Computed properties of IrGaSi (P2/c)

This crystal was modelled from IrGe2 (C2/m) by replacing Ge by Ga, then making a 2 + 2 superlattice of Ga and Si (010) planes.

Method
r2SCAN: meta-GGA DFT (VASP), gave the structure
PET-OMAD-S: machine-learned potential, relaxed for itself

Computing times, on virtual CPUs of a shared AMD EPYC server
Method | k-points | One run
r2SCAN (VASP) | 5×5×4 | 5.4 min on 16 CPUs
PET-OMAD-S | n/a | 1.2 s on 1 CPU
One run is the wall time to compute the 24-atom cell from scratch, at fixed geometry with those k-points, plus any analysis of its bands, orbitals and charges, which differs between methods.

The cell's proportions changed by 24% as it relaxed. The density of states is a broadened average over interpolated bands, and can be 20% or more from the value at the Fermi level itself.

Structure
{"space_group": "P2/c (No. 13)", "abc_angstrom": [7.033, 6.933, 8.39], "angles": [90, 115.31, 90], "sites": [["Si", "4g", 0.4598, 0.3745, 0.0979], ["Ga", "4g", 0.4067, 0.1243, 0.5797], ["Si", "4g", 0.1004, 0.6341, 0.1345], ["Ga", "4g", 0.1134, 0.1217, 0.1603], ["Ir", "4g", 0.1962, 0.412, 0.3985], ["Ir", "4g", 0.2055, 0.1618, 0.8964]]}

Stability
At 0 K, PET-OMAD-S finds no imaginary vibration in a supercell of 48 atoms.

Properties
Property | r2SCAN | PET-OMAD-S
Formation energy (eV/atom) | −0.521 | −0.526
Volume per atom (Å³) | 15.41 | 15.25
Bulk modulus (GPa) | n/a | 156
Density of states within 0.4 eV of E_F (states/eV per atom) | 0.26 | n/a

It has no band gap in r2SCAN.